Relaxed structures: WMo2CrN4

The amount of C in WMo2CrN4 was varied, by putting it in place of one N atom (site 5 of 8) in cells of 48 and 16 atoms. In each cell the atoms and the lattice relaxed.

WMo2CrN4 (P3m1), relaxed in HISS:
{"group": "P3m1", "cell": {"a": 2.792, "c": 22.179}, "sites": [["Cr", "1a", 0, 0, 0.6325], ["Cr", "1a", 0, 0, 0.745], ["Mo", "1a", 0, 0, 0.1224], ["Mo", "1a", 0, 0, 0.2498], ["Mo", "1a", 0, 0, 0.8665], ["Mo", "1a", 0, 0, 0.9947], ["N", "1b", "1/3", "2/3", 0.062], ["N", "1b", "1/3", "2/3", 0.1833], ["N", "1b", "1/3", "2/3", 0.5759], ["N", "1b", "1/3", "2/3", 0.6838], ["N", "1c", "2/3", "1/3", 0.3194], ["N", "1c", "2/3", "1/3", 0.4401], ["N", "1c", "2/3", "1/3", 0.8077], ["N", "1c", "2/3", "1/3", 0.9269], ["W", "1a", 0, 0, 0.3794], ["W", "1a", 0, 0, 0.5107]]}

C substituting for N (site 5 of 8) in WMo2CrN4 (P3m1), 4.17% C, relaxed in r2SCAN:
{"group": "P31m", "cell": {"a": 4.875, "c": 22.314}, "sites": [["C", "1a", 0, 0, 0.6886], ["Cr", "3c", 0, 0.666, 0.6338], ["Cr", "3c", 0, 0.6753, 0.7453], ["Mo", "3c", 0, 0.6666, 0.1219], ["Mo", "3c", 0, 0.6668, 0.2497], ["Mo", "3c", 0, 0.6671, 0.8649], ["Mo", "3c", 0, 0.6672, 0.9935], ["N", "1a", 0, 0, 0.0605], ["N", "1a", 0, 0, 0.1841], ["N", "1a", 0, 0, 0.5756], ["N", "2b", "1/3", "2/3", 0.0604], ["N", "2b", "1/3", "2/3", 0.1841], ["N", "2b", "1/3", "2/3", 0.5757], ["N", "2b", "1/3", "2/3", 0.6893], ["N", "3c", 0, 0.3328, 0.8033], ["N", "3c", 0, 0.3333, 0.3193], ["N", "3c", 0, 0.3334, 0.441], ["N", "3c", 0, 0.3335, 0.9266], ["W", "3c", 0, 0.6664, 0.5115], ["W", "3c", 0, 0.6666, 0.3799]]}

C substituting for N (site 5 of 8) in WMo2CrN4 (P3m1), 4.17% C, relaxed in PBEsol:
{"group": "P31m", "cell": {"a": 4.853, "c": 22.152}, "sites": [["C", "1a", 0, 0, 0.6886], ["Cr", "3c", 0, 0.6654, 0.6333], ["Cr", "3c", 0, 0.6721, 0.7454], ["Mo", "3c", 0, 0.6666, 0.122], ["Mo", "3c", 0, 0.6668, 0.2497], ["Mo", "3c", 0, 0.667, 0.8652], ["Mo", "3c", 0, 0.667, 0.9937], ["N", "1a", 0, 0, 0.0602], ["N", "1a", 0, 0, 0.1845], ["N", "1a", 0, 0, 0.5753], ["N", "2b", "1/3", "2/3", 0.0601], ["N", "2b", "1/3", "2/3", 0.1845], ["N", "2b", "1/3", "2/3", 0.5753], ["N", "2b", "1/3", "2/3", 0.6893], ["N", "3c", 0, 0.3325, 0.8035], ["N", "3c", 0, 0.3333, 0.3184], ["N", "3c", 0, 0.3334, 0.4416], ["N", "3c", 0, 0.3335, 0.9274], ["W", "3c", 0, 0.6666, 0.5111], ["W", "3c", 0, 0.6667, 0.3797]]}

C substituting for N (site 5 of 8) in WMo2CrN4 (P3m1), 4.17% C, relaxed in HSE06:
{"group": "P31m", "cell": {"a": 4.841, "c": 22.209}, "sites": [["C", "1a", 0, 0, 0.6873], ["Cr", "3c", 0, 0.6657, 0.6333], ["Cr", "3c", 0, 0.6705, 0.746], ["Mo", "3c", 0, 0.6666, 0.1221], ["Mo", "3c", 0, 0.6667, 0.2495], ["Mo", "3c", 0, 0.6668, 0.8658], ["Mo", "3c", 0, 0.6669, 0.9939], ["N", "1a", 0, 0, 0.0609], ["N", "1a", 0, 0, 0.1838], ["N", "1a", 0, 0, 0.5761], ["N", "2b", "1/3", "2/3", 0.0609], ["N", "2b", "1/3", "2/3", 0.1838], ["N", "2b", "1/3", "2/3", 0.5755], ["N", "2b", "1/3", "2/3", 0.687], ["N", "3c", 0, 0.3332, 0.8049], ["N", "3c", 0, 0.3333, 0.3188], ["N", "3c", 0, 0.3335, 0.9271], ["N", "3c", 0, 0.3335, 0.4404], ["W", "3c", 0, 0.6664, 0.5112], ["W", "3c", 0, 0.6666, 0.3794]]}

C substituting for N (site 5 of 8) in WMo2CrN4 (P3m1), 4.17% C, relaxed in HISS:
{"group": "P31m", "cell": {"a": 4.829, "c": 22.227}, "sites": [["C", "1a", 0, 0, 0.6841], ["Cr", "3c", 0, 0.6655, 0.6321], ["Cr", "3c", 0, 0.669, 0.7456], ["Mo", "3c", 0, 0.6666, 0.2495], ["Mo", "3c", 0, 0.6667, 0.1224], ["Mo", "3c", 0, 0.6668, 0.8668], ["Mo", "3c", 0, 0.6668, 0.9949], ["N", "1a", 0, 0, 0.0619], ["N", "1a", 0, 0, 0.1834], ["N", "1a", 0, 0, 0.576], ["N", "2b", "1/3", "2/3", 0.0619], ["N", "2b", "1/3", "2/3", 0.1834], ["N", "2b", "1/3", "2/3", 0.5749], ["N", "2b", "1/3", "2/3", 0.684], ["N", "3c", 0, 0.3333, 0.3192], ["N", "3c", 0, 0.3334, 0.9272], ["N", "3c", 0, 0.3334, 0.8081], ["N", "3c", 0, 0.3336, 0.4396], ["W", "3c", 0, 0.6662, 0.5105], ["W", "3c", 0, 0.6666, 0.3792]]}

C substituting for N (site 5 of 8) in WMo2CrN4 (P3m1), 12.5% C, relaxed in r2SCAN:
16
Lattice="2.8137 0 0 -1.4069 2.4368 0 0 0 22.3671" pbc="T T T"
N 0 1.625 1.361
Mo 0 0 2.73
N 0 1.625 4.119
Mo 0 0 5.585
N 1.407 0.812 7.134
W 0 0 8.489
N 1.407 0.812 9.85
W 0 0 11.431
N 0 1.625 12.85
Cr 0 0 14.165
C 0 1.625 15.403
Cr 0 0 16.687
N 1.407 0.812 17.988
Mo 0 0 19.361
N 1.407 0.812 20.741
Mo 0 0 22.227

C substituting for N (site 5 of 8) in WMo2CrN4 (P3m1), 12.5% C, relaxed in PBEsol:
16
Lattice="2.8011 0 0 -1.4006 2.4258 0 0 0 22.2039" pbc="T T T"
N 0 1.617 1.344
Mo 0 0 2.712
N 0 1.617 4.098
Mo 0 0 5.545
N 1.401 0.809 7.062
W 0 0 8.422
N 1.401 0.809 9.791
W 0 0 11.338
N 0 1.617 12.753
Cr 0 0 14.049
C 0 1.617 15.293
Cr 0 0 16.564
N 1.401 0.809 17.861
Mo 0 0 19.226
N 1.401 0.809 20.606
Mo 0 0 22.069

C substituting for N (site 5 of 8) in WMo2CrN4 (P3m1), 12.5% C, relaxed in HSE06:
16
Lattice="2.7942 0 0 -1.3971 2.4198 0 0 0 22.2455" pbc="T T T"
N 0 1.613 1.369
Mo 0 0 2.719
N 0 1.613 4.086
Mo 0 0 5.554
N 1.397 0.807 7.082
W 0 0 8.433
N 1.397 0.807 9.782
W 0 0 11.365
N 0 1.613 12.78
Cr 0 0 14.079
C 0 1.613 15.285
Cr 0 0 16.617
N 1.397 0.807 17.914
Mo 0 0 19.271
N 1.397 0.807 20.641
Mo 0 0 22.111

C substituting for N (site 5 of 8) in WMo2CrN4 (P3m1), 12.5% C, relaxed in HISS:
16
Lattice="2.7846 0 0 -1.3923 2.4116 0 0 0 22.2706" pbc="T T T"
N 0 1.608 1.385
Mo 0 0 2.729
N 0 1.608 4.08
Mo 0 0 5.558
N 1.392 0.804 7.098
W 0 0 8.435
N 1.392 0.804 9.77
W 0 0 11.366
N 0 1.608 12.767
Cr 0 0 14.072
C 0 1.608 15.253
Cr 0 0 16.635
N 1.392 0.804 18.005
Mo 0 0 19.318
N 1.392 0.804 20.666
Mo 0 0 22.161
